Relaxed structures: Ba2Zn4InGe3

One point defect at a time was put into Ba2Zn4InGe3: Zn vacancy (site 1 of 3); Ge vacancy (4-fold site); N interstitial. The perfect cell has 30 atoms. Its lattice was held, and the atoms relaxed.

A neutral Zn vacancy (site 1 of 3) in Ba2Zn4InGe3 (P-4m2), 30-atom cell, relaxed in r2SCAN:
{"group": "C222", "cell": {"a": 6.403, "b": 19.21, "c": 10.941}, "sites": [["Ba", "4k", 0.25, 0.25, 0.7605], ["Ba", "8l", 0.2399, 0.0805, 0.2271], ["Ge", "2d", 0, 0, 0.5], ["Ge", "4h", 0, 0.3333, 0.5], ["Ge", "4k", 0.25, 0.25, 0.1257], ["Ge", "8l", 0.2346, 0.4116, 0.8786], ["In", "2c", 0, 0.5, 0.5], ["In", "4h", 0, 0.164, 0.5], ["Zn", "2b", 0, 0.5, 0], ["Zn", "4g", 0, 0.1654, 0], ["Zn", "4g", 0, 0.3287, 0], ["Zn", "4k", 0.25, 0.25, 0.3588], ["Zn", "8l", 0.2405, 0.4149, 0.6457]]}

A neutral Zn vacancy (site 1 of 3) in Ba2Zn4InGe3 (P-4m2), 30-atom cell, relaxed in PBEsol:
{"group": "C222", "cell": {"a": 6.333, "b": 19.0, "c": 10.815}, "sites": [["Ba", "4k", 0.25, 0.25, 0.7608], ["Ba", "8l", 0.242, 0.0811, 0.2284], ["Ge", "2d", 0, 0, 0.5], ["Ge", "4h", 0, 0.3335, 0.5], ["Ge", "4k", 0.25, 0.25, 0.1259], ["Ge", "8l", 0.2387, 0.4128, 0.8793], ["In", "2c", 0, 0.5, 0.5], ["In", "4h", 0, 0.1643, 0.5], ["Zn", "2b", 0, 0.5, 0], ["Zn", "4g", 0, 0.1658, 0], ["Zn", "4g", 0, 0.3294, 0], ["Zn", "4k", 0.25, 0.25, 0.3592], ["Zn", "8l", 0.2428, 0.4154, 0.6459]]}

A neutral Ge vacancy (4-fold site) in Ba2Zn4InGe3 (P-4m2), 30-atom cell, relaxed in r2SCAN:
{"group": "C222", "cell": {"a": 6.403, "b": 19.21, "c": 10.941}, "sites": [["Ba", "4k", 0.25, 0.25, 0.7634], ["Ba", "8l", 0.2467, 0.0824, 0.241], ["Ge", "4h", 0, 0.3273, 0.5], ["Ge", "4k", 0.25, 0.25, 0.1261], ["Ge", "8l", 0.2488, 0.4166, 0.8737], ["In", "2c", 0, 0.5, 0.5], ["In", "4h", 0, 0.1631, 0.5], ["Zn", "2a", 0, 0, 0], ["Zn", "2b", 0, 0.5, 0], ["Zn", "4g", 0, 0.166, 0], ["Zn", "4g", 0, 0.3333, 0], ["Zn", "4k", 0.25, 0.25, 0.3606], ["Zn", "8l", 0.2303, 0.4114, 0.6372]]}

A neutral Ge vacancy (4-fold site) in Ba2Zn4InGe3 (P-4m2), 30-atom cell, relaxed in PBEsol:
{"group": "C222", "cell": {"a": 6.333, "b": 19.0, "c": 10.815}, "sites": [["Ba", "4k", 0.25, 0.25, 0.7638], ["Ba", "8l", 0.2474, 0.0827, 0.2397], ["Ge", "4h", 0, 0.3281, 0.5], ["Ge", "4k", 0.25, 0.25, 0.1261], ["Ge", "8l", 0.2491, 0.4167, 0.8736], ["In", "2c", 0, 0.5, 0.5], ["In", "4h", 0, 0.163, 0.5], ["Zn", "2a", 0, 0, 0], ["Zn", "2b", 0, 0.5, 0], ["Zn", "4g", 0, 0.1662, 0], ["Zn", "4g", 0, 0.3334, 0], ["Zn", "4k", 0.25, 0.25, 0.3602], ["Zn", "8l", 0.2322, 0.4121, 0.638]]}

A neutral N interstitial in Ba2Zn4InGe3 (P-4m2), 30-atom cell, relaxed in r2SCAN:
31
Lattice="4.5278 4.5278 0 -9.0555 4.5278 0 0 0 10.941" pbc="T T T"
Zn 0.115 0.21 0.105
Zn -2.071 6.906 0.086
Ge 2.309 4.55 1.304
Ge -2.249 4.568 1.298
Ge -6.675 4.645 1.487
Ba -4.471 6.86 2.427
Ba -0.017 2.308 2.628
Ba 0.01 6.756 2.633
Zn -2.301 4.54 3.867
Zn 2.324 4.543 3.873
Zn -6.714 4.567 3.956
In 2.193 2.302 5.441
Ge -4.521 4.423 5.438
Ge -0.008 4.492 5.447
In -2.346 6.771 5.435
Ge -4.532 9.016 5.434
In -2.296 2.266 5.453
Zn -4.65 6.579 6.939
Zn -0.059 2.231 6.997
Zn -0.052 6.716 6.984
Ba -6.968 4.375 8.312
Ba -2.328 4.503 8.336
Ba 2.274 4.474 8.343
Ge -0.132 2.29 9.527
Ge -4.906 6.41 9.525
Ge 0.014 6.654 9.519
N -3.718 7.624 10.213
Zn -2.332 2.272 10.904
Zn 2.034 2.267 10.908
Zn -4.529 4.294 10.91
Zn 0.006 4.476 10.898

A neutral N interstitial in Ba2Zn4InGe3 (P-4m2), 30-atom cell, relaxed in PBEsol:
31
Lattice="4.4785 4.4785 0 -8.9569 4.4785 0 0 0 10.8147" pbc="T T T"
Zn 0.096 0.222 0.106
Zn -2.037 6.814 0.09
Ge -2.226 4.514 1.288
Ge 2.278 4.498 1.295
Ge -6.606 4.591 1.465
Ba -4.425 6.783 2.398
Ba -0.019 2.278 2.603
Ba 0.007 6.683 2.606
Zn -2.278 4.482 3.819
Zn 2.287 4.49 3.828
Zn -6.656 4.507 3.912
In -2.267 2.237 5.388
In 2.182 2.27 5.375
Ge -4.473 4.384 5.372
Ge -0.011 4.448 5.377
In -2.315 6.69 5.37
Ge -4.488 8.914 5.373
Zn -0.049 2.208 6.908
Zn -4.587 6.525 6.869
Zn -0.048 6.649 6.899
Ba -6.889 4.329 8.212
Ba 2.25 4.428 8.239
Ba -2.3 4.457 8.234
Ge -0.132 2.275 9.404
Ge -4.862 6.335 9.414
Ge 0.022 6.581 9.398
N -3.668 7.552 10.101
Zn -2.304 2.249 10.784
Zn 2.003 2.248 10.792
Zn -4.475 4.241 10.792
Zn 0.01 4.429 10.78
